Crystal record: MoCrNi (Imma)

MoCrNi was built from WCrFe (Imma) by replacing Fe by Ni, then replacing W by Mo.

The geometry is from r2SCAN (VASP, 450 eV cutoff) under symmetry constraints. Values from PBEsol (VASP) and the machine-learned potential PET-OMat-S follow a separate relaxation.

Computing times, on virtual CPUs of a shared AMD EPYC server
Method | k-points | One run
r2SCAN (VASP) | 11×11×11 | not given
r2SCAN (GPAW) | 11×11×11 | 6 min on 8 CPUs
PBEsol (VASP) | 11×11×11 | not given
r2SCAN-L (VASP) | 11×11×11 | not given
PET-OMat-S | n/a | under 1 s on 1 CPU
One run is the wall time to compute the 6-atom cell from scratch, at fixed geometry with those k-points, plus any analysis of its bands, orbitals and charges, which differs between methods.

The properties listed below are for a state with no moment on Cr or Ni. The density of states is a broadened average over interpolated bands, and can be 20% or more from the value at the Fermi level itself. The k-mesh alone can make changes of about 3% in the density of states, so its trend here is hardly resolved.

data_MoCrNi
_symmetry_space_group_name_H-M 'Imma'
_symmetry_Int_Tables_number 74
_cell_length_a 4.56
_cell_length_b 4.766
_cell_length_c 6.832
_cell_angle_alpha 90
_cell_angle_beta 90
_cell_angle_gamma 90
loop_
_atom_site_label
_atom_site_fract_x
_atom_site_fract_y
_atom_site_fract_z
Cr1 0.25 0.25 0.25
Ni1 0 0 0
Mo1 0 0.25 0.631

Property | r2SCAN | PBEsol | PET-OMat-S
Formation energy (eV/atom) | 0.168 | 0.027 | 0.045
Volume per atom (Å³) | 12.37 | 12.22 | 12.58
Bulk modulus (GPa) | n/a | n/a | 235
Density of states within 0.4 eV of E_F (states/eV per atom) | 1.11 | 1.16 | n/a

It has no band gap in r2SCAN, and the states at the Fermi level are mainly Cr d, Ni d and Mo d.

At 0 K, PET-OMat-S finds no imaginary vibration in a supercell of 48 atoms. In r2SCAN it is unstable against its elements.